Relaxed structures: PtAl

In PtAl, every Pt atom was replaced by Ni or Cu. Each began in the structure of PtAl, and the atoms and the lattice relaxed within its symmetry.

PtAl (started in Pm-3m), relaxed in rVV10+SOC (our DFT code):
{"group": "Pmmm", "cell": {"a": 3.106, "b": 3.108, "c": 3.11}, "sites": [["Al", "1h", 0.5, 0.5, 0.5], ["Pt", "1a", 0, 0, 0]]}

PtAl (Pm-3m), relaxed in MS-PBEl (VASP):
{"group": "Pm-3m", "cell": {"a": 3.062}, "sites": [["Al", "1b", 0.5, 0.5, 0.5], ["Pt", "1a", 0, 0, 0]]}

PtAl (Pm-3m), relaxed in HSE03 (our DFT code):
{"group": "Pm-3m", "cell": {"a": 3.067}, "sites": [["Al", "1b", 0.5, 0.5, 0.5], ["Pt", "1a", 0, 0, 0]]}

NiAl (Pm-3m), relaxed in rVV10+SOC (our DFT code):
{"group": "Pm-3m", "cell": {"a": 2.898}, "sites": [["Al", "1b", 0.5, 0.5, 0.5], ["Ni", "1a", 0, 0, 0]]}

CuAl (P4/mmm), unstable to distortion according to a learned potential, relaxed in rVV10+SOC (our DFT code):
{"group": "P4/mmm", "cell": {"a": 3.124, "c": 2.778}, "sites": [["Al", "1d", 0.5, 0.5, 0.5], ["Cu", "1a", 0, 0, 0]]}

CuAl (P4/mmm), unstable to distortion according to a learned potential, relaxed in MS-PBEl (VASP):
{"group": "P4/mmm", "cell": {"a": 3.057, "c": 2.805}, "sites": [["Al", "1d", 0.5, 0.5, 0.5], ["Cu", "1a", 0, 0, 0]]}

CuAl (P4/mmm), unstable to distortion according to a learned potential, relaxed in r2SCAN (our DFT code):
{"group": "P4/mmm", "cell": {"a": 3.055, "c": 2.784}, "sites": [["Al", "1d", 0.5, 0.5, 0.5], ["Cu", "1a", 0, 0, 0]]}

CuAl (Pmmm), held on the lattice of PtAl, relaxed in PBEsol (VASP):
{"group": "Pmmm", "cell": {"a": 3.05, "b": 3.064, "c": 3.067}, "sites": [["Al", "1h", 0.5, 0.5, 0.5], ["Cu", "1a", 0, 0, 0]]}

CuAl (Pmmm), held on the lattice of PtAl, relaxed in rVV10+SOC (our DFT code):
{"group": "Pmmm", "cell": {"a": 3.104, "b": 3.11, "c": 3.111}, "sites": [["Al", "1h", 0.5, 0.5, 0.5], ["Cu", "1a", 0, 0, 0]]}

CuAl (Pmmm), held on the lattice of PtAl, relaxed in MS-PBEl (VASP):
{"group": "Pmmm", "cell": {"a": 3.053, "b": 3.066, "c": 3.068}, "sites": [["Al", "1h", 0.5, 0.5, 0.5], ["Cu", "1a", 0, 0, 0]]}

CuAl (started in Pmmm), held on the lattice of PtAl, relaxed in HSE06 (our DFT code):
{"group": "P4/mmm", "cell": {"a": 3.066, "c": 3.064}, "sites": [["Al", "1d", 0.5, 0.5, 0.5], ["Cu", "1a", 0, 0, 0]]}

CuAl (started in Pmmm), held on the lattice of PtAl, relaxed in HSE03 (our DFT code):
{"group": "P4/mmm", "cell": {"a": 3.067, "c": 3.066}, "sites": [["Al", "1d", 0.5, 0.5, 0.5], ["Cu", "1a", 0, 0, 0]]}
